Crystal record: Ba4Zn6TlInSn8 (I-42m)

Ba4Zn6TlInSn8 was derived from Ba2Zn3GaSn4 (P-4m2) by replacing 50% of the Ga by Tl in an ordered pattern, then replacing Ga by In.

How was it computed?
r2SCAN: meta-GGA DFT, gave the structure
HSE06: hybrid DFT, relaxed for itself
PBEsol: plane-wave DFT, relaxed for itself
PET-OMat-S: machine-learned potential, relaxed for itself

Computing times, on virtual CPUs of a shared AMD EPYC server
Method | k-points | One run
r2SCAN | 5×5×5 | 2.6 min on 2 CPUs
PBEsol | 5×5×5 | 2.4 min on 1 CPU
r2SCAN+SOC | 5×5×5 | 1.7 min on 8 CPUs
HSE06 | 5×5×5 | 1.7 min on 16 CPUs
HSE03 | 5×5×5 | 82 s on 16 CPUs
PET-OMat-S | n/a | under 1 s on 1 CPU
One run is the wall time to compute the 20-atom cell from scratch, at fixed geometry with those k-points, plus any analysis of its bands, orbitals and charges, which differs between methods.

HSE06 tends to make a metal's bands too wide and its moments too large, so a GGA is often nearer to measurement. The density of states is a broadened average over interpolated bands, and can be 20% or more from the value at the Fermi level itself.

Where are the atoms?
data_Ba4Zn6TlInSn8
_symmetry_space_group_name_H-M 'I-42m'
_symmetry_Int_Tables_number 121
_cell_length_a 6.907
_cell_length_b 6.907
_cell_length_c 22.722
_cell_angle_alpha 90
_cell_angle_beta 90
_cell_angle_gamma 90
loop_
_atom_site_label
_atom_site_fract_x
_atom_site_fract_y
_atom_site_fract_z
Zn1 0 0.5 0
Zn2 0.2507 0.2507 0.1879
Tl1 0 0 0
In1 0 0 0.5
Sn1 0 0 0.2498
Sn2 0 0.5 0.25
Sn3 0.254 0.254 0.07
Ba1 0.2516 0.2516 0.3731

What is known of its stability?
At 0 K, PET-OMat-S finds no imaginary vibration in a supercell of 80 atoms.

What does the calculation predict?
Property | r2SCAN | HSE06 | PBEsol | PET-OMat-S
Formation energy (eV/atom) | −0.440 | −0.425 | −0.423 | −0.389
Volume per atom (Å³) | 27.10 | 27.30 | 26.17 | 28.06
Bulk modulus (GPa) | n/a | n/a | n/a | 40
Density of states within 0.4 eV of E_F (states/eV per atom) | 0.23 | 0.19 | 0.25 | n/a

It has no band gap in r2SCAN. It has none in HSE06 or HSE03 either. With 6×6×6 k-points in place of 5×5×5, r2SCAN gives a density of states within 0.4 eV of E_F of 0.28 states/eV per atom.